Relaxed structures: Zr2PdCu

A uniaxial stress strained Zr2PdCu along [110]. Positive strain is tensile. The atoms and the rest of the lattice relaxed, so that the only stress is the imposed one.

Zr2PdCu (P4/mmm), unstable to distortion according to a learned potential, relaxed in BEEF-vdW (VASP):
{"group": "P4/mmm", "cell": {"a": 3.375, "c": 6.447}, "sites": [["Cu", "1d", 0.5, 0.5, 0.5], ["Pd", "1c", 0.5, 0.5, 0], ["Zr", "2g", 0, 0, 0.2577]]}

Zr2PdCu (P4/mmm), -1% uniaxial strain along [110], relaxed in r2SCAN (VASP):
{"group": "Cmmm", "cell": {"a": 4.665, "b": 4.716, "c": 6.502}, "sites": [["Cu", "2c", 0, 0.5, 0.5], ["Pd", "2b", 0, 0.5, 0], ["Zr", "4k", 0, 0, 0.2576]]}

Zr2PdCu (P4/mmm), -1% uniaxial strain along [110], relaxed in PBEsol (VASP):
{"group": "Cmmm", "cell": {"a": 4.648, "b": 4.689, "c": 6.386}, "sites": [["Cu", "2c", 0, 0.5, 0.5], ["Pd", "2b", 0, 0.5, 0], ["Zr", "4k", 0, 0, 0.257]]}

Zr2PdCu (P4/mmm), -1% uniaxial strain along [110], relaxed in BEEF-vdW (VASP):
{"group": "Cmmm", "cell": {"a": 4.724, "b": 4.766, "c": 6.51}, "sites": [["Cu", "2c", 0, 0.5, 0.5], ["Pd", "2b", 0, 0.5, 0], ["Zr", "4k", 0, 0, 0.2578]]}

Zr2PdCu (P4/mmm), +1% uniaxial strain along [110], relaxed in r2SCAN (VASP):
{"group": "Cmmm", "cell": {"a": 4.712, "b": 4.759, "c": 6.398}, "sites": [["Cu", "2c", 0, 0.5, 0.5], ["Pd", "2b", 0, 0.5, 0], ["Zr", "4k", 0, 0, 0.2573]]}

Zr2PdCu (P4/mmm), +1% uniaxial strain along [110], relaxed in PBEsol (VASP):
{"group": "Cmmm", "cell": {"a": 4.701, "b": 4.742, "c": 6.265}, "sites": [["Cu", "2c", 0, 0.5, 0.5], ["Pd", "2b", 0, 0.5, 0], ["Zr", "4k", 0, 0, 0.2567]]}

Zr2PdCu (P4/mmm), +1% uniaxial strain along [110], relaxed in BEEF-vdW (VASP):
{"group": "Cmmm", "cell": {"a": 4.779, "b": 4.82, "c": 6.391}, "sites": [["Cu", "2c", 0, 0.5, 0.5], ["Pd", "2b", 0, 0.5, 0], ["Zr", "4k", 0, 0, 0.2574]]}

Zr2PdCu (P4/mmm), +2% uniaxial strain along [110], relaxed in r2SCAN (VASP):
{"group": "Cmmm", "cell": {"a": 4.712, "b": 4.807, "c": 6.347}, "sites": [["Cu", "2c", 0, 0.5, 0.5], ["Pd", "2b", 0, 0.5, 0], ["Zr", "4k", 0, 0, 0.2571]]}

Zr2PdCu (P4/mmm), +2% uniaxial strain along [110], relaxed in PBEsol (VASP):
{"group": "Cmmm", "cell": {"a": 4.706, "b": 4.789, "c": 6.209}, "sites": [["Cu", "2c", 0, 0.5, 0.5], ["Pd", "2b", 0, 0.5, 0], ["Zr", "4k", 0, 0, 0.2565]]}

Zr2PdCu (P4/mmm), +2% uniaxial strain along [110], relaxed in BEEF-vdW (VASP):
{"group": "Cmmm", "cell": {"a": 4.784, "b": 4.867, "c": 6.339}, "sites": [["Cu", "2c", 0, 0.5, 0.5], ["Pd", "2b", 0, 0.5, 0], ["Zr", "4k", 0, 0, 0.2572]]}

Zr2PdCu (P4/mmm), +2% uniaxial strain along [110], other dimensions held, relaxed in r2SCAN (VASP):
{"group": "Cmmm", "cell": {"a": 4.712, "b": 4.807, "c": 6.451}, "sites": [["Cu", "2c", 0, 0.5, 0.5], ["Pd", "2b", 0, 0.5, 0], ["Zr", "4k", 0, 0, 0.2571]]}

Zr2PdCu (P4/mmm), +2% uniaxial strain along [110], other dimensions held, relaxed in PBEsol (VASP):
{"group": "Cmmm", "cell": {"a": 4.695, "b": 4.789, "c": 6.324}, "sites": [["Cu", "2c", 0, 0.5, 0.5], ["Pd", "2b", 0, 0.5, 0], ["Zr", "4k", 0, 0, 0.2564]]}

Zr2PdCu (P4/mmm), +2% uniaxial strain along [110], other dimensions held, relaxed in BEEF-vdW (VASP):
{"group": "Cmmm", "cell": {"a": 4.772, "b": 4.867, "c": 6.45}, "sites": [["Cu", "2c", 0, 0.5, 0.5], ["Pd", "2b", 0, 0.5, 0], ["Zr", "4k", 0, 0, 0.2572]]}
